Crystal record: Ni4AgCu (Amm2)

This crystal was built from Co4AgCu (Amm2; itself made from Co by substitution) by replacing Co by Ni.

Method
The DFT code relaxed the cell in r2SCAN, with the DFT code's soft PAW datasets, plane waves to 500 eV, Gaussian smearing of 0.1 eV. A copy was also relaxed with the hybrid HSE06 and PBEsol.

Computing times, on virtual CPUs of a shared AMD EPYC server
Method | k-points | One run
r2SCAN | 9×10×10 | 4.4 min on 2 CPUs
PBEsol | 9×10×10 | 3.2 min on 1 CPU
r2SCAN+rVV10 | 9×10×10 | 2.7 min on 4 CPUs
HSE06 | 7×8×8 | 4.7 min on 16 CPUs
HISS | 7×8×8 | 3.7 min on 16 CPUs
PBEsol+DMFT (w2dynamics) | 10×10×10 | not given
One run is the wall time to compute the 6-atom cell from scratch, at fixed geometry with those k-points, plus any analysis of its bands, orbitals and charges, which differs between methods. DMFT's k-points and times are for primitive cells, which can have fewer atoms, and one run covers its bands and all the iterations of its loop.

r2SCAN tends to overstate a metal's moments. HSE06 tends to make a metal's bands too wide and its moments too large, so a GGA is often nearer to measurement. The density of states is a broadened average over interpolated bands, and can be 20% or more from the value at the Fermi level itself. Bulk Ni4AgCu was computed with parallel spins. At its relaxed geometry under PBEsol, one antiparallel start ends within 15 meV per magnetic atom, so the true order is left open. That test may not hold for r2SCAN, which finds much larger moments.

Structure
The crystal is orthorhombic (Amm2). Its primitive cell in POSCAR format:
Ni4AgCu
1.0
4.1231 0 0
0 3.9466 2.185
0 -3.9466 2.185
Ni Cu Ag
4 1 1
Direct
0 0.317 0.6878
0.5 0.0131 0.6707
0 0.6878 0.317
0.5 0.6707 0.0131
0 0.9674 0.9674
0.5 0.344 0.344

Properties
Property | r2SCAN | HSE06 | PBEsol
Formation energy (eV/atom) | 0.213 | n/a | 0.180
Spin moment per atom (μB) | 0.40 | 0.62 | 0.30
Volume per atom (Å³) | 11.85 | n/a | 11.62
Bulk modulus (GPa) | 170 | n/a | 186
Density of states at E_F (states/eV per atom) | 1.07 | 0.28 | 1.60

It has no band gap in r2SCAN, and the states at the Fermi level are mainly Ni d. It has none in HSE06 or HISS either. The force field EAM disagrees on the bulk modulus, giving 123 GPa. Dynamical mean-field theory (PBEsol+DMFT in w2dynamics; U = 8.5 eV and J = 0.93 eV on Ni d) describes the paramagnet at 600 K. Such results depend on U and J. The paramagnet is a Fermi liquid. It has a mass enhancement of 2.6 and no large unscreened d moment.

Stability
At 0 K, PBEsol finds no imaginary vibration at the zone centre. In r2SCAN it is unstable against its elements.